Relaxed structures: Zr2InC

Films of Zr2InC with (10-10) faces were cut to different thicknesses. Each has the bulk's composition, and bare surfaces. Indices refer to the conventional cell of the ordered crystal (P63/mmc). The in-plane lattice was held at the bulk's, and all atoms relaxed.

The (10-10) surface of Zr2InC (P63/mmc), 5.8 Å film, relaxed in PBEsol:
16
Lattice="3.3299 0 0 0 14.9286 0 0 0 17.8058" pbc="T T F"
In 0 11.196 5.738
Zr 0 1.878 7.165
Zr 0 5.586 7.165
C 1.665 0.489 7.497
C 1.665 6.975 7.497
Zr 0 8.485 8.023
Zr 0 13.908 8.023
In 1.665 11.196 8.336
In 0 3.732 9.47
Zr 1.665 1.02 9.783
Zr 1.665 6.444 9.783
C 0 7.954 10.309
C 0 14.439 10.309
Zr 1.665 9.342 10.641
Zr 1.665 13.05 10.641
In 1.665 3.732 12.068

The (10-10) surface of Zr2InC (P63/mmc), 8.7 Å film, relaxed in PBEsol:
24
Lattice="3.3299 0 0 0 14.9286 0 0 0 20.6893" pbc="T T F"
In 0 11.196 6.517
Zr 0 1.62 6.774
Zr 0 5.845 6.774
C 1.665 0.354 7.429
C 1.665 7.11 7.429
Zr 0 8.476 8.284
Zr 0 13.917 8.284
In 0 3.732 8.783
In 1.665 11.196 9.162
Zr 1.665 1.313 9.558
Zr 1.665 6.151 9.558
C 0 0 10.345
C 0 7.464 10.345
Zr 1.665 8.777 11.132
Zr 1.665 13.616 11.132
In 1.665 3.732 11.528
In 0 11.196 11.907
Zr 0 1.012 12.405
Zr 0 6.452 12.405
C 1.665 7.819 13.26
C 1.665 14.574 13.26
Zr 0 9.084 13.915
Zr 0 13.309 13.915
In 0 3.732 14.172

The (10-10) surface of Zr2InC (P63/mmc), 11.5 Å film, relaxed in PBEsol:
32
Lattice="3.3299 0 0 0 14.9286 0 0 0 23.5728" pbc="T T F"
Zr 0 1.437 6.689
Zr 0 6.027 6.689
In 0 11.196 6.675
C 1.665 0.222 7.402
C 1.665 7.242 7.402
Zr 0 8.542 8.35
Zr 0 13.851 8.35
In 0 3.732 8.503
In 1.665 11.196 9.346
Zr 1.665 1.305 9.471
Zr 1.665 6.159 9.471
C 0 0.028 10.356
C 0 7.436 10.356
Zr 1.665 8.681 11.256
Zr 1.665 13.712 11.256
In 1.665 3.732 11.409
In 0 11.196 12.164
Zr 0 1.217 12.316
Zr 0 6.248 12.316
C 1.665 7.493 13.217
C 1.665 14.9 13.217
Zr 0 8.77 14.102
Zr 0 13.623 14.102
In 0 3.732 14.226
In 1.665 11.196 15.07
Zr 1.665 1.077 15.223
Zr 1.665 6.387 15.223
C 0 7.686 16.171
C 0 14.707 16.171
In 1.665 3.732 16.898
Zr 1.665 8.901 16.884
Zr 1.665 13.491 16.884

The (10-10) surface of Zr2InC (P63/mmc), 14.4 Å film, relaxed in PBEsol:
40
Lattice="3.3299 0 0 0 14.9286 0 0 0 26.4563" pbc="T T F"
In 0 11.196 6.646
Zr 0 1.398 6.694
Zr 0 6.066 6.694
C 1.665 0.178 7.392
C 1.665 7.286 7.392
Zr 0 8.572 8.362
Zr 0 13.821 8.362
In 0 3.732 8.516
Zr 1.665 1.291 9.441
Zr 1.665 6.173 9.441
In 1.665 11.196 9.362
C 0 0.02 10.355
C 0 7.445 10.355
Zr 1.665 8.68 11.271
Zr 1.665 13.712 11.271
In 1.665 3.732 11.35
In 0 11.196 12.219
Zr 0 1.236 12.291
Zr 0 6.228 12.291
C 1.665 0 13.228
C 1.665 7.464 13.228
In 0 3.732 14.237
Zr 0 8.701 14.165
Zr 0 13.692 14.165
In 1.665 11.196 15.106
Zr 1.665 1.216 15.185
Zr 1.665 6.248 15.185
C 0 7.484 16.102
C 0 14.909 16.102
Zr 1.665 8.755 17.015
Zr 1.665 13.638 17.015
In 1.665 3.732 17.094
In 0 11.196 17.94
Zr 0 1.108 18.094
Zr 0 6.357 18.094
C 1.665 7.642 19.064
C 1.665 14.751 19.064
In 0 3.732 19.81
Zr 0 8.862 19.762
Zr 0 13.531 19.762
